Relaxed structures: Ga3AlNP3

In Ga3AlNP3, every P atom was replaced by As or Sb. Each began in the structure of Ga3AlNP3, and the atoms and the lattice relaxed within its symmetry.

Ga3AlNP3 (Pmm2), relaxed in LDA (VASP):
{"group": "Pmm2", "cell": {"a": 3.668, "b": 3.672, "c": 10.283}, "sites": [["Al", "1a", 0, 0, 0.9889], ["Ga", "1a", 0, 0, 0.5321], ["Ga", "1d", 0.5, 0.5, 0.2629], ["Ga", "1d", 0.5, 0.5, 0.7164], ["N", "1b", 0, 0.5, 0.6239], ["P", "1b", 0, 0.5, 0.127], ["P", "1c", 0.5, 0, 0.3972], ["P", "1c", 0.5, 0, 0.8516]]}

Ga3AlNP3 (Pmm2), relaxed in SCAN+rVV10 (VASP):
{"group": "Pmm2", "cell": {"a": 3.696, "b": 3.697, "c": 10.348}, "sites": [["Al", "1a", 0, 0, 0.0109], ["Ga", "1a", 0, 0, 0.4692], ["Ga", "1d", 0.5, 0.5, 0.2822], ["Ga", "1d", 0.5, 0.5, 0.7381], ["N", "1c", 0.5, 0, 0.3756], ["P", "1b", 0, 0.5, 0.1466], ["P", "1b", 0, 0.5, 0.6035], ["P", "1c", 0.5, 0, 0.874]]}

Ga3AlNP3 (Pmm2), relaxed in PBEsol0 (our DFT code):
{"group": "Pmm2", "cell": {"a": 3.677, "b": 3.68, "c": 10.305}, "sites": [["Al", "1a", 0, 0, 0.9886], ["Ga", "1a", 0, 0, 0.5328], ["Ga", "1d", 0.5, 0.5, 0.2627], ["Ga", "1d", 0.5, 0.5, 0.7161], ["N", "1b", 0, 0.5, 0.6242], ["P", "1b", 0, 0.5, 0.1264], ["P", "1c", 0.5, 0, 0.3975], ["P", "1c", 0.5, 0, 0.8518]]}

Ga3AlNAs3 (Pmm2), relaxed in r2SCAN (our DFT code):
{"group": "Pmm2", "cell": {"a": 3.814, "b": 3.818, "c": 10.673}, "sites": [["Al", "1a", 0, 0, 0.9868], ["As", "1b", 0, 0.5, 0.1257], ["As", "1c", 0.5, 0, 0.4005], ["As", "1c", 0.5, 0, 0.8492], ["Ga", "1a", 0, 0, 0.5377], ["Ga", "1d", 0.5, 0.5, 0.2641], ["Ga", "1d", 0.5, 0.5, 0.7116], ["N", "1b", 0, 0.5, 0.6244]]}

Ga3AlNAs3 (Pmm2), relaxed in PBEsol (our DFT code):
{"group": "Pmm2", "cell": {"a": 3.809, "b": 3.813, "c": 10.668}, "sites": [["Al", "1a", 0, 0, 0.9866], ["As", "1b", 0, 0.5, 0.126], ["As", "1c", 0.5, 0, 0.401], ["As", "1c", 0.5, 0, 0.8485], ["Ga", "1a", 0, 0, 0.5385], ["Ga", "1d", 0.5, 0.5, 0.2645], ["Ga", "1d", 0.5, 0.5, 0.7106], ["N", "1b", 0, 0.5, 0.6243]]}

Ga3AlNAs3 (Pmm2), relaxed in PBEsol0 (our DFT code):
{"group": "Pmm2", "cell": {"a": 3.784, "b": 3.788, "c": 10.588}, "sites": [["Al", "1a", 0, 0, 0.9865], ["As", "1b", 0, 0.5, 0.1261], ["As", "1c", 0.5, 0, 0.4013], ["As", "1c", 0.5, 0, 0.848], ["Ga", "1a", 0, 0, 0.5389], ["Ga", "1d", 0.5, 0.5, 0.2646], ["Ga", "1d", 0.5, 0.5, 0.7102], ["N", "1b", 0, 0.5, 0.6243]]}

Ga3AlNAs3 (Pmm2), relaxed in HSE06 (our DFT code):
{"group": "Pmm2", "cell": {"a": 3.818, "b": 3.821, "c": 10.689}, "sites": [["Al", "1a", 0, 0, 0.9866], ["As", "1b", 0, 0.5, 0.1253], ["As", "1c", 0.5, 0, 0.4009], ["As", "1c", 0.5, 0, 0.849], ["Ga", "1a", 0, 0, 0.5385], ["Ga", "1d", 0.5, 0.5, 0.264], ["Ga", "1d", 0.5, 0.5, 0.7111], ["N", "1b", 0, 0.5, 0.6246]]}

Ga3AlNSb3 (Pmm2), unstable to distortion according to a learned potential, relaxed in r2SCAN (our DFT code):
{"group": "Pmm2", "cell": {"a": 4.073, "b": 4.076, "c": 11.426}, "sites": [["Al", "1a", 0, 0, 0.9829], ["Ga", "1a", 0, 0, 0.5499], ["Ga", "1d", 0.5, 0.5, 0.2686], ["Ga", "1d", 0.5, 0.5, 0.6987], ["N", "1b", 0, 0.5, 0.6239], ["Sb", "1b", 0, 0.5, 0.127], ["Sb", "1c", 0.5, 0, 0.4079], ["Sb", "1c", 0.5, 0, 0.841]]}

Ga3AlNSb3 (Pmm2), unstable to distortion according to a learned potential, relaxed in PBEsol (our DFT code):
{"group": "Pmm2", "cell": {"a": 4.04, "b": 4.052, "c": 11.456}, "sites": [["Al", "1a", 0, 0, 0.9821], ["Ga", "1a", 0, 0, 0.5533], ["Ga", "1d", 0.5, 0.5, 0.2696], ["Ga", "1d", 0.5, 0.5, 0.6957], ["N", "1b", 0, 0.5, 0.6238], ["Sb", "1b", 0, 0.5, 0.1271], ["Sb", "1c", 0.5, 0, 0.4087], ["Sb", "1c", 0.5, 0, 0.8397]]}

Ga3AlNSb3 (Pmm2), unstable to distortion according to a learned potential, relaxed in LDA (VASP):
{"group": "Pmm2", "cell": {"a": 4.013, "b": 4.016, "c": 11.378}, "sites": [["Al", "1a", 0, 0, 0.0182], ["Ga", "1a", 0, 0, 0.4469], ["Ga", "1d", 0.5, 0.5, 0.3051], ["Ga", "1d", 0.5, 0.5, 0.7299], ["N", "1c", 0.5, 0, 0.3766], ["Sb", "1b", 0, 0.5, 0.161], ["Sb", "1b", 0, 0.5, 0.5907], ["Sb", "1c", 0.5, 0, 0.8717]]}

Ga3AlNSb3 (Pmm2), unstable to distortion according to a learned potential, relaxed in SCAN+rVV10 (VASP):
{"group": "Pmm2", "cell": {"a": 4.045, "b": 4.06, "c": 11.453}, "sites": [["Al", "1a", 0, 0, 0.983], ["Ga", "1a", 0, 0, 0.5505], ["Ga", "1d", 0.5, 0.5, 0.269], ["Ga", "1d", 0.5, 0.5, 0.6984], ["N", "1b", 0, 0.5, 0.6238], ["Sb", "1b", 0, 0.5, 0.1272], ["Sb", "1c", 0.5, 0, 0.4073], ["Sb", "1c", 0.5, 0, 0.8408]]}

Ga3AlNSb3 (Pmm2), unstable to distortion according to a learned potential, relaxed in r2SCAN+SOC (our DFT code):
{"group": "Pmm2", "cell": {"a": 4.072, "b": 4.072, "c": 11.436}, "sites": [["Al", "1a", 0, 0, 0.9829], ["Ga", "1a", 0, 0, 0.5501], ["Ga", "1d", 0.5, 0.5, 0.2686], ["Ga", "1d", 0.5, 0.5, 0.6985], ["N", "1b", 0, 0.5, 0.6239], ["Sb", "1b", 0, 0.5, 0.1271], ["Sb", "1c", 0.5, 0, 0.4079], ["Sb", "1c", 0.5, 0, 0.8411]]}

Ga3AlNSb3 (Pmm2), unstable to distortion according to a learned potential, relaxed in HSE06 (our DFT code):
{"group": "Pmm2", "cell": {"a": 4.073, "b": 4.078, "c": 11.385}, "sites": [["Al", "1a", 0, 0, 0.9829], ["Ga", "1a", 0, 0, 0.5503], ["Ga", "1d", 0.5, 0.5, 0.2684], ["Ga", "1d", 0.5, 0.5, 0.6986], ["N", "1b", 0, 0.5, 0.6241], ["Sb", "1b", 0, 0.5, 0.1265], ["Sb", "1c", 0.5, 0, 0.4083], ["Sb", "1c", 0.5, 0, 0.8409]]}

Ga3AlNSb3 (Pmm2), unstable to distortion according to a learned potential, relaxed in rev-vdW-DF2 (CP2K):
{"group": "Pmm2", "cell": {"a": 4.107, "b": 4.125, "c": 11.642}, "sites": [["Al", "1a", 0, 0, 0.9822], ["Ga", "1a", 0, 0, 0.5522], ["Ga", "1d", 0.5, 0.5, 0.2693], ["Ga", "1d", 0.5, 0.5, 0.6977], ["N", "1b", 0, 0.5, 0.6237], ["Sb", "1b", 0, 0.5, 0.1255], ["Sb", "1c", 0.5, 0, 0.4076], ["Sb", "1c", 0.5, 0, 0.8417]]}

Ga3AlNAs3 (Pmm2), held on the lattice of Ga3AlNP3, relaxed in r2SCAN (our DFT code):
{"group": "Pmm2", "cell": {"a": 3.704, "b": 3.707, "c": 10.369}, "sites": [["Al", "1a", 0, 0, 0.9865], ["As", "1b", 0, 0.5, 0.1258], ["As", "1c", 0.5, 0, 0.4014], ["As", "1c", 0.5, 0, 0.8483], ["Ga", "1a", 0, 0, 0.5396], ["Ga", "1d", 0.5, 0.5, 0.2646], ["Ga", "1d", 0.5, 0.5, 0.7096], ["N", "1b", 0, 0.5, 0.6243]]}

Ga3AlNAs3 (Pmm2), held on the lattice of Ga3AlNP3, relaxed in PBEsol (our DFT code):
{"group": "Pmm2", "cell": {"a": 3.696, "b": 3.7, "c": 10.354}, "sites": [["Al", "1a", 0, 0, 0.9862], ["As", "1b", 0, 0.5, 0.1262], ["As", "1c", 0.5, 0, 0.4019], ["As", "1c", 0.5, 0, 0.8475], ["Ga", "1a", 0, 0, 0.5405], ["Ga", "1d", 0.5, 0.5, 0.265], ["Ga", "1d", 0.5, 0.5, 0.7085], ["N", "1b", 0, 0.5, 0.6242]]}

Ga3AlNAs3 (Pmm2), held on the lattice of Ga3AlNP3, relaxed in r2SCAN+SOC (our DFT code):
{"group": "Pmm2", "cell": {"a": 3.704, "b": 3.707, "c": 10.369}, "sites": [["Al", "1a", 0, 0, 0.9865], ["As", "1b", 0, 0.5, 0.1258], ["As", "1c", 0.5, 0, 0.4014], ["As", "1c", 0.5, 0, 0.8483], ["Ga", "1a", 0, 0, 0.5396], ["Ga", "1d", 0.5, 0.5, 0.2646], ["Ga", "1d", 0.5, 0.5, 0.7096], ["N", "1b", 0, 0.5, 0.6243]]}

Ga3AlNAs3 (Pmm2), held on the lattice of Ga3AlNP3, relaxed in HSE06 (our DFT code):
{"group": "Pmm2", "cell": {"a": 3.705, "b": 3.708, "c": 10.384}, "sites": [["Al", "1a", 0, 0, 0.9862], ["As", "1b", 0, 0.5, 0.1255], ["As", "1c", 0.5, 0, 0.4018], ["As", "1c", 0.5, 0, 0.8481], ["Ga", "1a", 0, 0, 0.5405], ["Ga", "1d", 0.5, 0.5, 0.2645], ["Ga", "1d", 0.5, 0.5, 0.7089], ["N", "1b", 0, 0.5, 0.6245]]}
